Relaxed structures: In2SeS

Films of In2SeS with (100) faces were cut to different thicknesses. Each has the bulk's composition, and bare surfaces. Indices refer to the conventional cell of the ordered crystal (P2/m). The in-plane lattice was held at the bulk's, and all atoms relaxed.

The (100) surface of In2SeS (P2/m), 9.3 Å film, relaxed in PBEsol:
16
Lattice="4.036 0 0 0 10.8663 0 0 0 22.0353" pbc="T T F"
S 0 3.988 6.475
In 0 1.47 7.24
In 2.018 4.373 7.965
Se 2.018 9.211 8.536
Se 2.018 1.896 8.982
In 2.018 6.714 9.472
In 0 9.617 10.263
S 0 3.611 11.049
S 0 7.124 10.986
In 0 1.117 11.773
In 2.018 4.02 12.564
Se 2.018 8.838 13.054
Se 2.018 1.524 13.499
In 2.018 6.362 14.07
In 0 9.264 14.795
S 0 6.746 15.56

The (100) surface of In2SeS (P2/m), 13.9 Å film, relaxed in PBEsol:
24
Lattice="4.036 0 0 0 10.8663 0 0 0 26.67" pbc="T T F"
S 0 4.629 7.07
In 0 10.593 7.491
In 2.018 4.046 8.342
Se 2.018 1.518 9.062
Se 2.018 9.124 9.187
In 2.018 6.546 9.762
In 0 1.332 11.048
S 0 3.819 11.204
In 0 9.396 11.31
S 0 6.87 11.356
In 2.018 4.044 12.835
Se 2.018 1.467 13.322
Se 2.018 9.201 13.348
In 2.018 6.624 13.835
S 0 3.798 15.314
In 0 1.273 15.36
S 0 6.849 15.466
In 0 9.336 15.622
In 2.018 4.123 16.908
Se 2.018 1.544 17.483
Se 2.018 9.15 17.608
In 2.018 6.622 18.328
In 0 0.075 19.179
S 0 6.039 19.6

The (100) surface of In2SeS (P2/m), 18.5 Å film, relaxed in PBEsol:
32
Lattice="4.036 0 0 0 10.8663 0 0 0 31.3047" pbc="T T F"
S 0 4.815 7.311
In 0 10.315 7.518
In 2.018 4.084 8.516
Se 2.018 1.526 9.061
Se 2.018 9.118 9.306
In 2.018 6.584 9.93
In 0 1.304 10.955
S 0 3.771 11.372
S 0 6.877 11.501
In 0 9.425 11.568
In 2.018 4.036 13.005
Se 2.018 1.462 13.481
Se 2.018 9.175 13.482
In 2.018 6.611 14.039
In 0 1.22 15.313
S 0 3.712 15.646
S 0 6.89 15.659
In 0 9.383 15.992
In 2.018 3.991 17.266
Se 2.018 1.427 17.822
Se 2.018 9.14 17.824
In 2.018 6.566 18.3
In 0 1.177 19.737
S 0 3.726 19.804
S 0 6.831 19.933
In 0 9.298 20.35
In 2.018 4.018 21.374
Se 2.018 1.484 21.998
Se 2.018 9.076 22.243
In 2.018 6.518 22.789
In 0 0.287 23.787
S 0 5.787 23.994
